Relaxed structures: CuAuAl2S4

In CuAuAl2S4, every Al atom was replaced by Ga or In. Each began in the structure of CuAuAl2S4, and the atoms and the lattice relaxed within its symmetry.

CuAuAl2S4 (I-4), relaxed in r2SCAN (our DFT code):
{"group": "I-4", "cell": {"a": 5.442, "c": 10.563}, "sites": [["Al", "2b", 0, 0, 0.5], ["Al", "2d", 0, 0.5, 0.75], ["Au", "2c", 0, 0.5, 0.25], ["Cu", "2a", 0, 0, 0], ["S", "8g", 0.2272, 0.735, 0.6179]]}

CuAuGa2S4 (I-4), relaxed in PBEsol (VASP):
{"group": "I-4", "cell": {"a": 5.418, "c": 10.608}, "sites": [["Au", "2c", 0, 0.5, 0.25], ["Cu", "2a", 0, 0, 0], ["Ga", "2b", 0, 0, 0.5], ["Ga", "2d", 0, 0.5, 0.75], ["S", "8g", 0.2351, 0.2612, 0.8817]]}

CuAuGa2S4 (I-4), held on the lattice of CuAuAl2S4, relaxed in r2SCAN (our DFT code):
{"group": "I-4", "cell": {"a": 5.442, "c": 10.563}, "sites": [["Au", "2c", 0, 0.5, 0.25], ["Cu", "2a", 0, 0, 0], ["Ga", "2b", 0, 0, 0.5], ["Ga", "2d", 0, 0.5, 0.75], ["S", "8g", 0.2344, 0.7346, 0.618]]}

CuAuGa2S4 (I-4), held on the lattice of CuAuAl2S4, relaxed in PBEsol (VASP):
{"group": "I-4", "cell": {"a": 5.387, "c": 10.581}, "sites": [["Au", "2c", 0, 0.5, 0.25], ["Cu", "2a", 0, 0, 0], ["Ga", "2b", 0, 0, 0.5], ["Ga", "2d", 0, 0.5, 0.75], ["S", "8g", 0.2349, 0.261, 0.8818]]}
